Relaxed structures: LuMn4Al8

In LuMn4Al8, one Al atom in 16 (14-fold site) was replaced by Ni, Sn or Pb. All runs used one cell of 26 atoms, in which the atoms and the lattice relaxed.

LuMn4Al8 (C2/m), relaxed in r2SCAN:
{"group": "C2/m", "cell": {"a": 9.969, "b": 8.704, "c": 4.862, "beta": 119.18}, "sites": [["Al", "4g", 0, 0.3417, 0], ["Al", "4h", 0, 0.2164, 0.5], ["Al", "4i", 0.1584, 0.5, 0.6584], ["Al", "4i", 0.2164, 0, 0.7164], ["Lu", "2a", 0, 0, 0], ["Mn", "4e", 0.25, 0.25, 0], ["Mn", "4f", 0.25, 0.25, 0.5]]}

LuMn4Al8 (C2/m), relaxed in PBEsol:
{"group": "C2/m", "cell": {"a": 9.944, "b": 8.669, "c": 4.874, "beta": 119.33}, "sites": [["Al", "4g", 0, 0.3399, 0], ["Al", "4h", 0, 0.2163, 0.5], ["Al", "4i", 0.1601, 0.5, 0.6601], ["Al", "4i", 0.2163, 0, 0.7163], ["Lu", "2a", 0, 0, 0], ["Mn", "4e", 0.25, 0.25, 0], ["Mn", "4f", 0.25, 0.25, 0.5]]}

LuMn4Al8 (C2/m), relaxed in r2SCAN+rVV10:
{"group": "C2/m", "cell": {"a": 9.951, "b": 8.688, "c": 4.853, "beta": 119.18}, "sites": [["Al", "4g", 0, 0.3417, 0], ["Al", "4h", 0, 0.2162, 0.5], ["Al", "4i", 0.1584, 0.5, 0.6584], ["Al", "4i", 0.2162, 0, 0.7162], ["Lu", "2a", 0, 0, 0], ["Mn", "4e", 0.25, 0.25, 0], ["Mn", "4f", 0.25, 0.25, 0.5]]}

LuMn4Al8 (C2/m), relaxed in HSE06:
{"group": "C2/m", "cell": {"a": 9.967, "b": 8.719, "c": 4.831, "beta": 118.98}, "sites": [["Al", "4g", 0, 0.342, 0], ["Al", "4h", 0, 0.2155, 0.5], ["Al", "4i", 0.158, 0.5, 0.6581], ["Al", "4i", 0.2155, 0, 0.7155], ["Lu", "2a", 0, 0, 0], ["Mn", "4e", 0.25, 0.25, 0], ["Mn", "4f", 0.25, 0.25, 0.5]]}

Ni substituting for Al (14-fold site) in LuMn4Al8 (C2/m), 1 in 16, relaxed in r2SCAN:
26
Lattice="-4.3152 4.3493 2.4288 4.3152 4.3493 2.4288 -4.3152 4.3457 -7.28" pbc="T T T"
Mn -2.166 6.561 -6.019
Al -2.383 4.356 -4.952
Al -4.349 6.277 -4.858
Mn -2.165 6.525 -3.666
Lu -4.309 4.347 -2.426
Al -1.388 4.347 -2.426
Al -0.002 6.82 -2.429
Al -4.31 7.308 -2.426
Al -1.883 8.7 -2.433
Al -4.301 10.08 -2.422
Mn -6.464 6.528 -1.234
Mn -2.149 6.516 -1.188
Mn -2.146 10.848 -1.168
Al 0.014 2.965 0
Al 0.005 5.737 0.004
Al -4.317 6.224 0.007
Al -2.96 8.697 0.003
Al -2.383 4.339 0.101
Mn -2.146 6.546 1.174
Mn 2.15 6.519 1.244
Lu -4.304 4.349 2.429
Ni -1.32 4.349 2.429
Al 1.263 4.349 2.429
Al -0.034 6.767 2.436
Al -1.883 8.693 2.439
Mn 2.149 6.483 3.596

Ni substituting for Al (14-fold site) in LuMn4Al8 (C2/m), 1 in 16, relaxed in PBEsol:
26
Lattice="-4.2984 4.3302 2.4331 4.2984 4.3302 2.4331 -4.2984 4.328 -7.2953" pbc="T T T"
Mn -2.163 6.531 -6.045
Al -2.378 4.338 -4.962
Al -4.332 6.252 -4.868
Mn -2.157 6.492 -3.668
Lu -4.291 4.329 -2.431
Al -1.395 4.329 -2.431
Al -0.001 6.791 -2.435
Al -4.293 7.262 -2.434
Al -1.87 8.66 -2.44
Al -4.289 10.049 -2.431
Mn -6.44 6.505 -1.231
Mn -2.141 6.484 -1.198
Mn -2.143 10.802 -1.185
Al 0.009 2.939 0.002
Al 0.006 5.726 0.005
Al -4.299 6.197 0.006
Al -2.93 8.659 0.002
Al -2.378 4.321 0.099
Mn -2.143 6.517 1.189
Mn 2.141 6.496 1.239
Lu -4.269 4.33 2.433
Ni -1.338 4.33 2.433
Al 1.282 4.33 2.433
Al -0.033 6.736 2.439
Al -1.87 8.659 2.444
Mn 2.136 6.458 3.616

Ni substituting for Al (14-fold site) in LuMn4Al8 (C2/m), 1 in 16, relaxed in r2SCAN+rVV10:
26
Lattice="-4.3072 4.3403 2.4238 4.3072 4.3403 2.4238 -4.3072 4.3369 -7.2654" pbc="T T T"
Mn -2.162 6.546 -6.01
Al -2.381 4.346 -4.942
Al -4.339 6.261 -4.849
Mn -2.161 6.511 -3.657
Lu -4.3 4.339 -2.421
Al -1.384 4.339 -2.421
Al -0.001 6.808 -2.425
Al -4.303 7.293 -2.422
Al -1.878 8.681 -2.429
Al -4.295 10.058 -2.419
Mn -6.453 6.516 -1.229
Mn -2.146 6.502 -1.189
Mn -2.144 10.826 -1.171
Al 0.012 2.96 0.001
Al 0.004 5.724 0.005
Al -4.308 6.21 0.007
Al -2.952 8.679 0.003
Al -2.381 4.331 0.1
Mn -2.144 6.532 1.177
Mn 2.146 6.507 1.239
Lu -4.296 4.34 2.424
Ni -1.316 4.34 2.424
Al 1.259 4.34 2.424
Al -0.032 6.756 2.431
Al -1.878 8.676 2.435
Mn 2.145 6.471 3.592

Ni substituting for Al (14-fold site) in LuMn4Al8 (C2/m), 1 in 16, relaxed in HSE06:
26
Lattice="-4.3091 4.3595 2.4237 4.3091 4.3595 2.4237 -4.3091 4.3564 -7.2657" pbc="T T T"
Mn -2.152 6.596 -5.963
Al -2.362 4.37 -4.973
Al -4.346 6.302 -4.85
Mn -2.16 6.563 -3.68
Al -1.402 4.358 -2.421
Al 0.002 6.849 -2.426
Al -4.314 7.315 -2.411
Al -1.896 8.732 -2.423
Al -4.293 10.119 -2.408
Mn -2.144 6.55 -1.167
Mn -2.126 10.858 -1.12
Al 0.016 2.956 -0.01
Al -0.005 5.76 -0.007
Al -4.307 6.227 0.008
Al -2.974 8.717 0.003
Lu -0.022 8.717 0.003
Al -2.362 4.346 0.13
Mn -2.126 6.577 1.125
Mn -2.144 10.885 1.172
Mn 2.149 6.513 1.261
Ni -1.279 4.359 2.424
Al 1.268 4.359 2.424
Lu 4.281 4.359 2.424
Al -0.037 6.773 2.431
Al -1.896 8.703 2.428
Mn 2.157 6.479 3.544

Sn substituting for Al (14-fold site) in LuMn4Al8 (C2/m), 1 in 16, relaxed in r2SCAN:
26
Lattice="-4.3653 4.3827 2.4478 4.3653 4.3827 2.4478 -4.3653 4.3821 -7.3424" pbc="T T T"
Mn -2.182 6.609 -6.061
Al -4.364 6.218 -4.895
Al -2.495 4.375 -4.834
Mn -2.18 6.581 -3.697
Al -1.378 4.382 -2.447
Al -0.01 6.886 -2.448
Al -4.341 7.347 -2.417
Al -1.91 8.762 -2.444
Al -4.339 10.179 -2.417
Mn -6.537 6.567 -1.25
Mn -2.172 6.58 -1.196
Mn -2.174 10.921 -1.163
Al -2.495 4.389 -0.06
Al 0.026 2.968 -0.03
Al 0.025 5.801 -0.029
Al -4.375 6.261 0.002
Al -3.002 8.765 0.001
Lu -0.024 8.765 0.001
Mn -2.174 6.609 1.164
Mn 2.185 6.566 1.25
Sn -1.368 4.383 2.448
Al 1.396 4.383 2.448
Lu 4.327 4.383 2.448
Al 0.002 6.93 2.449
Al -1.91 8.768 2.445
Mn 2.183 6.539 3.614

Sn substituting for Al (14-fold site) in LuMn4Al8 (C2/m), 1 in 16, relaxed in PBEsol:
26
Lattice="-4.3469 4.366 2.452 4.3469 4.366 2.452 -4.3469 4.3664 -7.3566" pbc="T T T"
Mn -2.173 6.584 -6.076
Al -4.348 6.196 -4.905
Al -2.482 4.36 -4.845
Mn -2.17 6.556 -3.701
Al -1.387 4.366 -2.452
Al -0.012 6.858 -2.454
Al -4.318 7.305 -2.426
Al -1.904 8.729 -2.449
Al -4.318 10.157 -2.427
Mn -6.508 6.542 -1.254
Mn -2.161 6.556 -1.198
Mn -2.164 10.88 -1.164
Al -2.482 4.372 -0.06
Al 0.029 2.942 -0.026
Al 0.029 5.793 -0.026
Al -4.359 6.24 0.001
Al -2.98 8.732 0
Lu -0.024 8.732 0
Mn 2.177 6.543 1.248
Mn -2.164 6.584 1.164
Al -1.904 8.735 2.449
Sn -1.375 4.366 2.452
Al 1.396 4.366 2.452
Lu 4.306 4.366 2.452
Al -0.001 6.902 2.453
Mn 2.174 6.515 3.623

Sn substituting for Al (14-fold site) in LuMn4Al8 (C2/m), 1 in 16, relaxed in r2SCAN+rVV10:
26
Lattice="-4.3567 4.3736 2.4427 4.3567 4.3736 2.4427 -4.3567 4.3731 -7.3271" pbc="T T T"
Mn -2.178 6.594 -6.051
Al -4.355 6.205 -4.885
Al -2.491 4.366 -4.825
Mn -2.176 6.567 -3.688
Al -1.375 4.373 -2.442
Al -0.01 6.873 -2.443
Al -4.332 7.333 -2.413
Al -1.906 8.744 -2.439
Al -4.331 10.157 -2.413
Mn -6.525 6.554 -1.247
Mn -2.168 6.566 -1.195
Mn -2.17 10.899 -1.162
Al -2.491 4.38 -0.06
Al 0.026 2.963 -0.029
Al 0.024 5.787 -0.029
Al -4.367 6.247 0.002
Al -2.997 8.747 0
Lu -0.023 8.747 0
Mn -2.17 6.594 1.163
Mn 2.181 6.553 1.246
Sn -1.365 4.374 2.443
Al 1.393 4.374 2.443
Lu 4.32 4.374 2.443
Al 0.002 6.915 2.444
Al -1.906 8.75 2.44
Mn 2.179 6.526 3.609

Pb substituting for Al (14-fold site) in LuMn4Al8 (C2/m), 1 in 16, relaxed in r2SCAN:
26
Lattice="-4.3715 4.3997 2.4561 4.3715 4.3997 2.4561 -4.3715 4.4001 -7.3689" pbc="T T T"
Mn -2.185 6.659 -6.054
Al -4.372 6.221 -4.914
Al -2.502 4.391 -4.827
Mn -2.182 6.611 -3.722
Al -1.379 4.4 -2.456
Al -0.015 6.919 -2.458
Al -1.924 8.794 -2.451
Al -4.334 7.364 -2.415
Al -4.332 10.231 -2.415
Mn -6.541 6.589 -1.271
Mn -2.17 6.611 -1.185
Mn -2.172 10.94 -1.133
Al -2.502 4.409 -0.086
Al 0.04 2.969 -0.042
Al 0.038 5.836 -0.042
Al -4.387 6.28 0.002
Al -3.018 8.8 0
Lu -0.037 8.8 0
Mn -2.172 6.66 1.132
Mn 2.189 6.589 1.266
Pb -1.377 4.4 2.456
Al 1.409 4.4 2.456
Lu 4.319 4.4 2.456
Al 0 6.978 2.457
Al -1.924 8.806 2.45
Mn 2.186 6.54 3.597

Pb substituting for Al (14-fold site) in LuMn4Al8 (C2/m), 1 in 16, relaxed in PBEsol:
26
Lattice="-4.3543 4.3834 2.4596 4.3543 4.3834 2.4596 -4.3543 4.3845 -7.3808" pbc="T T T"
Mn -2.176 6.635 -6.065
Al -4.358 6.199 -4.923
Al -2.491 4.375 -4.836
Mn -2.172 6.585 -3.726
Al -1.389 4.384 -2.461
Al -0.017 6.89 -2.463
Al -1.918 8.761 -2.456
Al -4.314 7.322 -2.425
Al -4.31 10.207 -2.426
Mn -6.515 6.565 -1.271
Mn -2.161 6.587 -1.19
Mn -2.163 10.899 -1.137
Al -2.491 4.393 -0.085
Al 0.044 2.944 -0.036
Al 0.04 5.829 -0.036
Al -4.371 6.262 0.001
Al -2.997 8.767 -0.001
Lu -0.036 8.767 -0.001
Mn -2.163 6.636 1.135
Mn 2.182 6.566 1.264
Pb -1.38 4.383 2.46
Al 1.409 4.383 2.46
Lu 4.299 4.383 2.46
Al -0.003 6.952 2.461
Al -1.918 8.774 2.454
Mn 2.178 6.516 3.604

Pb substituting for Al (14-fold site) in LuMn4Al8 (C2/m), 1 in 16, relaxed in r2SCAN+rVV10:
26
Lattice="-4.3629 4.3899 2.4515 4.3629 4.3899 2.4515 -4.3629 4.3904 -7.3552" pbc="T T T"
Mn -2.182 6.643 -6.044
Al -4.363 6.208 -4.904
Al -2.497 4.381 -4.818
Mn -2.178 6.596 -3.713
Al -1.376 4.39 -2.452
Al -0.014 6.904 -2.454
Al -4.327 7.35 -2.41
Al -1.918 8.775 -2.446
Al -4.324 10.206 -2.41
Mn -6.529 6.575 -1.266
Mn -2.166 6.595 -1.186
Mn -2.167 10.917 -1.133
Al -2.497 4.399 -0.086
Al 0.039 2.964 -0.042
Al 0.036 5.82 -0.042
Al -4.377 6.266 0.001
Al -3.012 8.78 0
Lu -0.035 8.78 0
Mn -2.167 6.643 1.132
Mn 2.185 6.575 1.26
Al -1.918 8.785 2.446
Pb -1.375 4.39 2.451
Al 1.405 4.39 2.451
Lu 4.312 4.39 2.451
Al 0 6.963 2.452
Mn 2.181 6.527 3.592

Pb substituting for Al (14-fold site) in LuMn4Al8 (C2/m), 1 in 16, relaxed in HSE06:
26
Lattice="-4.3683 4.4061 2.4484 4.3683 4.4061 2.4484 -4.3683 4.4049 -7.3431" pbc="T T T"
Mn -2.178 6.673 -6.016
Al -4.359 6.226 -4.895
Al -2.495 4.396 -4.81
Mn -2.177 6.628 -3.725
Al -1.375 4.406 -2.447
Al -0.009 6.943 -2.448
Al -4.341 7.359 -2.402
Al -1.928 8.809 -2.441
Al -4.345 10.255 -2.401
Mn -6.533 6.591 -1.28
Mn -2.165 6.626 -1.166
Mn -2.164 10.95 -1.114
Al -2.495 4.415 -0.084
Al 0.024 2.962 -0.045
Al 0.027 5.858 -0.044
Al -4.377 6.275 0.002
Al -3.022 8.812 0.001
Lu -0.065 8.812 0.001
Mn -2.164 6.673 1.116
Mn 2.191 6.589 1.279
Pb -1.363 4.406 2.448
Al 1.412 4.406 2.448
Lu 4.316 4.406 2.448
Al 0.009 6.991 2.448
Al -1.928 8.814 2.443
Mn 2.19 6.544 3.57
